Monoclinic Na2AgBiS4 from first principles

Na2AgBiS4 was modelled from Na2AgAsS4 (I-4) by replacing As by Bi, then rearranging the Na and Bi atoms into a pattern of space group P2.

Method
Structure relaxed by r2SCAN in the program VASP. Relaxed separately: PBEsol (VASP) and the machine-learned potential PET-OMAD-S.

Computing times, on virtual CPUs of a shared Intel Xeon server
Method | k-points | One run
r2SCAN (VASP) | 5×5×3 | 3.8 min on 4 CPUs
PBEsol (VASP) | 5×5×3 | 3.4 min on 2 CPUs
HSE06 (VASP) | 3×3×2 | 11 min on 16 CPUs
PET-OMAD-S | n/a | under 1 s on 1 CPU
One run is the wall time to compute the 16-atom cell from scratch, at fixed geometry with those k-points, plus any analysis of its bands, orbitals and charges, which differs between methods.

An atom moved by 0.9 Å as the cell relaxed, so its bonds may not be those that it was built with. The cell's proportions changed by 58% as it relaxed. The formation energy's elemental references include the S8 molecule. The density of states is a broadened average over interpolated bands, and can be 20% or more from the value at the Fermi level itself.

Structure
The crystal is monoclinic (P2). Its primitive cell in extended XYZ format, in Å:
16
Lattice="-1.2217 6.7732 0 6.6505 -1.217 0 0 0 -8.0206" pbc="T T T"
Na 0 0 -7.449
Na 3.325 -0.608 -5.574
Na -0.611 3.387 -5.538
Na 3.325 -0.608 -1.454
Bi 2.714 2.778 -3.584
Bi -0.611 3.387 -1.468
S 0.849 4.684 -3.471
S 4.443 1.098 -7.592
S 1.157 1.252 -1.711
S 4.189 4.315 -5.245
S 0.986 4.458 -7.592
S 4.58 0.872 -3.471
S 1.24 1.242 -5.245
S 4.272 4.304 -1.711
Ag 0 0 -3.498
Ag 2.714 2.778 -7.583

Properties
Property | Method and value
Formation energy (eV/atom) | r2SCAN gives −0.621, PBEsol gives −0.512, PET-OMAD-S gives −0.520
Volume per atom (Å³) | r2SCAN gives 21.84, PBEsol gives 21.43, PET-OMAD-S gives 21.54
Bulk modulus (GPa) | PET-OMAD-S gives 34
Density of states within 0.4 eV of E_F (states/eV per atom) | r2SCAN gives 0.37, PBEsol gives 0.38

It has no band gap in r2SCAN, and the states at the Fermi level are mainly S p.

Stability
At 0 K, PET-OMAD-S finds no imaginary vibration in a supercell of 64 atoms.